Computed properties of RhPdBi4 (P4/mmm)

The starting structure is a calculated one from the Alexandria database (agm005837102).

Method
We optimised the atoms and lattice with plane-wave r2SCAN in our DFT code, keeping the symmetry. For comparison we relaxed it with PBEsol (our DFT code) and the machine-learned potential PET-MAD-S 1.6.

Computing times, on virtual CPUs of a shared AMD EPYC server
Method | k-points | One run
r2SCAN (our DFT code) | 9×9×6 | 64 s on 1 CPU
r2SCAN (VASP) | 9×9×6 | not given
PBEsol (our DFT code) | 9×9×6 | 35 s on 1 CPU
r2SCAN+SOC (our DFT code) | 9×9×6 | 64 s on 2 CPUs
HSE06 (our DFT code) | 9×9×6 | 55 s on 12 CPUs
HSE12s (our DFT code) | 9×9×6 | 53 s on 12 CPUs
PET-MAD-S 1.6 | n/a | under 1 s on 1 CPU
One run is the wall time to compute the 6-atom cell from scratch, at fixed geometry with those k-points, plus any analysis of its bands, orbitals and charges, which differs between methods.

The density of states is a broadened average over interpolated bands, and can be 20% or more from the value at the Fermi level itself.

Structure
The crystal is tetragonal (P4/mmm). Its primitive cell in POSCAR format:
RhPdBi4
1.0
4.7633 0 0
0 4.7633 0
0 0 6.7629
Rh Pd Bi
1 1 4
Direct
0 0 0
0.5 0.5 0.5
0 0.5 0.2438
0 0.5 0.7562
0.5 0 0.2438
0.5 0 0.7562

Stability
At 0 K, PBEsol finds no imaginary vibration at the zone centre.

Properties
Property | Method and value
Formation energy (eV/atom) | r2SCAN gives −0.180, PBEsol gives −0.224, PET-MAD-S 1.6 gives −0.192
Volume per atom (Å³) | r2SCAN gives 25.57, PBEsol gives 24.93, PET-MAD-S 1.6 gives 26.12
Bulk modulus (GPa) | PBEsol gives 93, PET-MAD-S 1.6 gives 77
Density of states at E_F (states/eV per atom) | r2SCAN gives 0.43, PBEsol gives 0.43
Shear modulus (GPa) | PBEsol gives 27, PET-MAD-S 1.6 gives 16
Debye temperature from elasticity (K) | PBEsol gives 175, PET-MAD-S 1.6 gives 136
Highest phonon at Γ (cm⁻¹) | PBEsol gives 133, PET-MAD-S 1.6 gives 126

It has no band gap in r2SCAN, and the states at the Fermi level are mainly Bi p and Rh d. It has none in HSE06 or HSE12s either.